Relaxed structures: WMoSe4

In a sheet of WMoSe4, a fraction x of the Se atoms was replaced by Te. Every composition used one cell of 6 atoms with 4 of these sites, and the atoms and the in-plane lattice relaxed.

A sheet of WMoTe2Se2, relaxed in PBEsol (GPAW):
6
Lattice="0 -5.8225 0 3.3754 0 0 0 0 16.4918" pbc="T T F"
Te 0 -3.871 6.37
Se 1.688 -0.974 6.638
W 0 -5.818 8.243
Mo 1.688 -2.915 8.249
Se 0 -3.885 9.855
Te 1.688 -0.974 10.121

A sheet of WMoTe3Se, relaxed in PBEsol (GPAW):
6
Lattice="0 -5.9342 0 3.4347 0 0 0 0 16.5679" pbc="T T F"
Te 0 -3.944 6.461
Te 1.717 -0.997 6.519
W 0 -5.896 8.329
Mo 1.717 -3.003 8.322
Se 0 -3.951 9.928
Te 1.717 -1 10.146
